Relaxed structures: Zr4Ta4SiGe3

In Zr4Ta4SiGe3, every Zr atom was replaced by Ti, Nb or Hf. Each began in the structure of Zr4Ta4SiGe3, and the atoms and the lattice relaxed within its symmetry.

Zr4Ta4SiGe3 (Amm2), relaxed in PBEsol:
{"group": "Amm2", "cell": {"a": 5.424, "b": 5.423, "c": 14.76}, "sites": [["Ge", "2a", 0, 0, 0.6346], ["Ge", "2b", 0.5, 0, 0.1341], ["Ge", "2b", 0.5, 0, 0.8651], ["Si", "2a", 0, 0, 0.3674], ["Ta", "8f", 0.2493, 0.2493, 0.4992], ["Zr", "2a", 0, 0, 0.1786], ["Zr", "2a", 0, 0, 0.8236], ["Zr", "2b", 0.5, 0, 0.3234], ["Zr", "2b", 0.5, 0, 0.6764]]}

Zr4Ta4SiGe3 (Amm2), relaxed in r2SCAN:
{"group": "Amm2", "cell": {"a": 5.465, "b": 5.464, "c": 14.879}, "sites": [["Ge", "2a", 0, 0, 0.6341], ["Ge", "2b", 0.5, 0, 0.1335], ["Ge", "2b", 0.5, 0, 0.8657], ["Si", "2a", 0, 0, 0.3681], ["Ta", "8f", 0.2492, 0.2491, 0.4991], ["Zr", "2a", 0, 0, 0.1786], ["Zr", "2a", 0, 0, 0.8237], ["Zr", "2b", 0.5, 0, 0.3235], ["Zr", "2b", 0.5, 0, 0.6763]]}

Zr4Ta4SiGe3 (Amm2), relaxed in HSE06:
{"group": "Amm2", "cell": {"a": 5.456, "b": 5.456, "c": 14.856}, "sites": [["Ge", "2a", 0, 0, 0.6341], ["Ge", "2b", 0.5, 0, 0.1334], ["Ge", "2b", 0.5, 0, 0.8658], ["Si", "2a", 0, 0, 0.368], ["Ta", "8f", 0.2491, 0.249, 0.4991], ["Zr", "2a", 0, 0, 0.1791], ["Zr", "2a", 0, 0, 0.8233], ["Zr", "2b", 0.5, 0, 0.323], ["Zr", "2b", 0.5, 0, 0.6768]]}

Zr4Ta4SiGe3 (Amm2), relaxed in HSE03:
{"group": "Amm2", "cell": {"a": 5.46, "b": 5.46, "c": 14.86}, "sites": [["Ge", "2a", 0, 0, 0.6341], ["Ge", "2b", 0.5, 0, 0.1334], ["Ge", "2b", 0.5, 0, 0.8657], ["Si", "2a", 0, 0, 0.368], ["Ta", "8f", 0.2491, 0.2491, 0.4991], ["Zr", "2a", 0, 0, 0.1789], ["Zr", "2a", 0, 0, 0.8234], ["Zr", "2b", 0.5, 0, 0.3232], ["Zr", "2b", 0.5, 0, 0.6767]]}

Ti4Ta4SiGe3 (Amm2), relaxed in r2SCAN:
{"group": "Amm2", "cell": {"a": 5.354, "b": 5.354, "c": 14.154}, "sites": [["Ge", "2a", 0, 0, 0.3573], ["Ge", "2b", 0.5, 0, 0.1432], ["Ge", "2b", 0.5, 0, 0.8578], ["Si", "2a", 0, 0, 0.6401], ["Ta", "8f", 0.2494, 0.2494, 0.501], ["Ti", "2a", 0, 0, 0.1732], ["Ti", "2a", 0, 0, 0.824], ["Ti", "2b", 0.5, 0, 0.327], ["Ti", "2b", 0.5, 0, 0.6735]]}

Ti4Ta4SiGe3 (Amm2), relaxed in HSE06:
{"group": "Amm2", "cell": {"a": 5.345, "b": 5.344, "c": 14.119}, "sites": [["Ge", "2a", 0, 0, 0.3575], ["Ge", "2b", 0.5, 0, 0.143], ["Ge", "2b", 0.5, 0, 0.858], ["Si", "2a", 0, 0, 0.6401], ["Ta", "8f", 0.2494, 0.2494, 0.501], ["Ti", "2a", 0, 0, 0.1739], ["Ti", "2a", 0, 0, 0.8231], ["Ti", "2b", 0.5, 0, 0.3262], ["Ti", "2b", 0.5, 0, 0.6743]]}

Ti4Ta4SiGe3 (Amm2), relaxed in HSE03:
{"group": "Amm2", "cell": {"a": 5.35, "b": 5.35, "c": 14.125}, "sites": [["Ge", "2a", 0, 0, 0.3574], ["Ge", "2b", 0.5, 0, 0.1431], ["Ge", "2b", 0.5, 0, 0.8579], ["Si", "2a", 0, 0, 0.6401], ["Ta", "8f", 0.2494, 0.2494, 0.501], ["Ti", "2a", 0, 0, 0.1737], ["Ti", "2a", 0, 0, 0.8233], ["Ti", "2b", 0.5, 0, 0.3264], ["Ti", "2b", 0.5, 0, 0.6741]]}

Nb4Ta4SiGe3 (Amm2), relaxed in r2SCAN:
{"group": "Amm2", "cell": {"a": 5.366, "b": 5.367, "c": 14.267}, "sites": [["Ge", "2a", 0, 0, 0.64], ["Ge", "2b", 0.5, 0, 0.1395], ["Ge", "2b", 0.5, 0, 0.8596], ["Nb", "2a", 0, 0, 0.1777], ["Nb", "2a", 0, 0, 0.8254], ["Nb", "2b", 0.5, 0, 0.3252], ["Nb", "2b", 0.5, 0, 0.6747], ["Si", "2a", 0, 0, 0.3616], ["Ta", "8f", 0.2495, 0.2494, 0.4991]]}

Nb4Ta4SiGe3 (Amm2), relaxed in HSE06:
{"group": "Amm2", "cell": {"a": 5.352, "b": 5.354, "c": 14.234}, "sites": [["Ge", "2a", 0, 0, 0.64], ["Ge", "2b", 0.5, 0, 0.1395], ["Ge", "2b", 0.5, 0, 0.8596], ["Nb", "2a", 0, 0, 0.1783], ["Nb", "2a", 0, 0, 0.8248], ["Nb", "2b", 0.5, 0, 0.3246], ["Nb", "2b", 0.5, 0, 0.6754], ["Si", "2a", 0, 0, 0.3615], ["Ta", "8f", 0.2495, 0.2494, 0.4991]]}

Nb4Ta4SiGe3 (Amm2), relaxed in HSE03:
{"group": "Amm2", "cell": {"a": 5.355, "b": 5.357, "c": 14.245}, "sites": [["Ge", "2a", 0, 0, 0.64], ["Ge", "2b", 0.5, 0, 0.1395], ["Ge", "2b", 0.5, 0, 0.8596], ["Nb", "2a", 0, 0, 0.1783], ["Nb", "2a", 0, 0, 0.8248], ["Nb", "2b", 0.5, 0, 0.3247], ["Nb", "2b", 0.5, 0, 0.6753], ["Si", "2a", 0, 0, 0.3615], ["Ta", "8f", 0.2495, 0.2494, 0.4991]]}

Hf4Ta4SiGe3 (Amm2), relaxed in r2SCAN:
{"group": "Amm2", "cell": {"a": 5.437, "b": 5.437, "c": 14.694}, "sites": [["Ge", "2a", 0, 0, 0.6357], ["Ge", "2b", 0.5, 0, 0.1351], ["Ge", "2b", 0.5, 0, 0.864], ["Hf", "2a", 0, 0, 0.1789], ["Hf", "2a", 0, 0, 0.8239], ["Hf", "2b", 0.5, 0, 0.3236], ["Hf", "2b", 0.5, 0, 0.6762], ["Si", "2a", 0, 0, 0.3664], ["Ta", "8f", 0.2492, 0.2492, 0.4991]]}

Hf4Ta4SiGe3 (Amm2), relaxed in HSE06:
{"group": "Amm2", "cell": {"a": 5.44, "b": 5.441, "c": 14.709}, "sites": [["Ge", "2a", 0, 0, 0.6351], ["Ge", "2b", 0.5, 0, 0.1344], ["Ge", "2b", 0.5, 0, 0.8648], ["Hf", "2a", 0, 0, 0.1792], ["Hf", "2a", 0, 0, 0.8235], ["Hf", "2b", 0.5, 0, 0.3232], ["Hf", "2b", 0.5, 0, 0.6766], ["Si", "2a", 0, 0, 0.3669], ["Ta", "8f", 0.2491, 0.249, 0.4991]]}

Hf4Ta4SiGe3 (Amm2), relaxed in HSE03:
{"group": "Amm2", "cell": {"a": 5.444, "b": 5.445, "c": 14.712}, "sites": [["Ge", "2a", 0, 0, 0.6352], ["Ge", "2b", 0.5, 0, 0.1345], ["Ge", "2b", 0.5, 0, 0.8647], ["Hf", "2a", 0, 0, 0.1791], ["Hf", "2a", 0, 0, 0.8236], ["Hf", "2b", 0.5, 0, 0.3233], ["Hf", "2b", 0.5, 0, 0.6765], ["Si", "2a", 0, 0, 0.3669], ["Ta", "8f", 0.2492, 0.2491, 0.4991]]}

Ti4Ta4SiGe3 (Amm2), held on the lattice of Zr4Ta4SiGe3, relaxed in PBEsol:
{"group": "Amm2", "cell": {"a": 5.424, "b": 5.423, "c": 14.76}, "sites": [["Ge", "2a", 0, 0, 0.3595], ["Ge", "2b", 0.5, 0, 0.1411], ["Ge", "2b", 0.5, 0, 0.86], ["Si", "2a", 0, 0, 0.6377], ["Ta", "8f", 0.2495, 0.2494, 0.5011], ["Ti", "2a", 0, 0, 0.1733], ["Ti", "2a", 0, 0, 0.8236], ["Ti", "2b", 0.5, 0, 0.3268], ["Ti", "2b", 0.5, 0, 0.6736]]}

Ti4Ta4SiGe3 (Amm2), held on the lattice of Zr4Ta4SiGe3, relaxed in r2SCAN:
{"group": "Amm2", "cell": {"a": 5.465, "b": 5.465, "c": 14.879}, "sites": [["Ge", "2a", 0, 0, 0.3598], ["Ge", "2b", 0.5, 0, 0.1408], ["Ge", "2b", 0.5, 0, 0.8603], ["Si", "2a", 0, 0, 0.6373], ["Ta", "8f", 0.2494, 0.2493, 0.5012], ["Ti", "2a", 0, 0, 0.1731], ["Ti", "2a", 0, 0, 0.8236], ["Ti", "2b", 0.5, 0, 0.3269], ["Ti", "2b", 0.5, 0, 0.6735]]}

Ti4Ta4SiGe3 (Amm2), held on the lattice of Zr4Ta4SiGe3, relaxed in HSE06:
{"group": "Amm2", "cell": {"a": 5.456, "b": 5.457, "c": 14.856}, "sites": [["Ge", "2a", 0, 0, 0.6401], ["Ge", "2b", 0.5, 0, 0.1395], ["Ge", "2b", 0.5, 0, 0.8594], ["Si", "2a", 0, 0, 0.3625], ["Ta", "8f", 0.2494, 0.2492, 0.4988], ["Ti", "2a", 0, 0, 0.1779], ["Ti", "2a", 0, 0, 0.8257], ["Ti", "2b", 0.5, 0, 0.3252], ["Ti", "2b", 0.5, 0, 0.6744]]}

Ti4Ta4SiGe3 (Amm2), held on the lattice of Zr4Ta4SiGe3, relaxed in HSE03:
{"group": "Amm2", "cell": {"a": 5.46, "b": 5.46, "c": 14.86}, "sites": [["Ge", "2a", 0, 0, 0.6402], ["Ge", "2b", 0.5, 0, 0.1396], ["Ge", "2b", 0.5, 0, 0.8593], ["Si", "2a", 0, 0, 0.3625], ["Ta", "8f", 0.2494, 0.2492, 0.4988], ["Ti", "2a", 0, 0, 0.1777], ["Ti", "2a", 0, 0, 0.826], ["Ti", "2b", 0.5, 0, 0.3255], ["Ti", "2b", 0.5, 0, 0.6741]]}
